BaSr3Te4 (Cmmm)

This crystal was modelled from BaPb3S4 (Cmmm) by replacing S by Te, then replacing Pb by Sr.

r2SCAN: meta-GGA DFT (our DFT code), gave the structure
HSE06: hybrid DFT (our DFT code), at the r2SCAN geometry
PBEsol: plane-wave DFT (our DFT code), relaxed for itself
PET-MAD-S 1.6: machine-learned potential, relaxed for itself

Computing times, on virtual CPUs of a shared Intel Xeon server
Method | k-points | One run
r2SCAN (our DFT code) | 5×5×9 | 3.4 min on 2 CPUs
r2SCAN (VASP) | 5×5×9 | not given
PBEsol (our DFT code) | 5×5×9 | 3.2 min on 1 CPU
MS0 (VASP) | 5×5×9 | not given
HSE06 (our DFT code) | 3×3×5 | 2.7 min on 2 CPUs
PET-MAD-S 1.6 | n/a | under 1 s on 1 CPU
One run is the wall time to compute the 8-atom cell from scratch, at fixed geometry with those k-points, plus any analysis of its bands, orbitals and charges, which differs between methods.

Spin-orbit coupling is left out of the properties listed below, though the crystal holds Te.

Property | r2SCAN | HSE06 | PBEsol | PET-MAD-S 1.6
Band gap (eV) | 2.10 | 2.42 | 1.51 | n/a
Formation energy (eV/atom) | −2.055 | n/a | −1.748 | −2.091
Volume per atom (Å³) | 39.29 | n/a | 37.50 | 38.99
Bulk modulus (GPa) | n/a | n/a | 35 | 34
Harmonic-mean hole mass (m_e) | 0.40 | n/a | 0.34 | n/a
Shear modulus (GPa) | n/a | n/a | 21 | 20
Debye temperature from elasticity (K) | n/a | n/a | 199 | 200
Highest TO phonon at Γ (cm⁻¹) | n/a | n/a | 140 | 142

In r2SCAN the gap is direct; the valence edge is mainly Te p; the conduction edge is mainly Sr d and Ba d.

At 0 K, PBEsol finds no imaginary vibration at the zone centre.

data_BaSr3Te4
_symmetry_space_group_name_H-M 'Cmmm'
_symmetry_Int_Tables_number 65
_cell_length_a 9.618
_cell_length_b 13.598
_cell_length_c 4.807
_cell_angle_alpha 90
_cell_angle_beta 90
_cell_angle_gamma 90
loop_
_atom_site_label
_atom_site_fract_x
_atom_site_fract_y
_atom_site_fract_z
Te1 0.2587 0 0.5
Te2 0 0.2543 0
Ba1 0 0 0
Sr1 0 0.5 0
Sr2 0.25 0.25 0.5

Ba has 6 Te at 3.46 Å; Sr has 6 Te at 3.34 to 3.40 Å.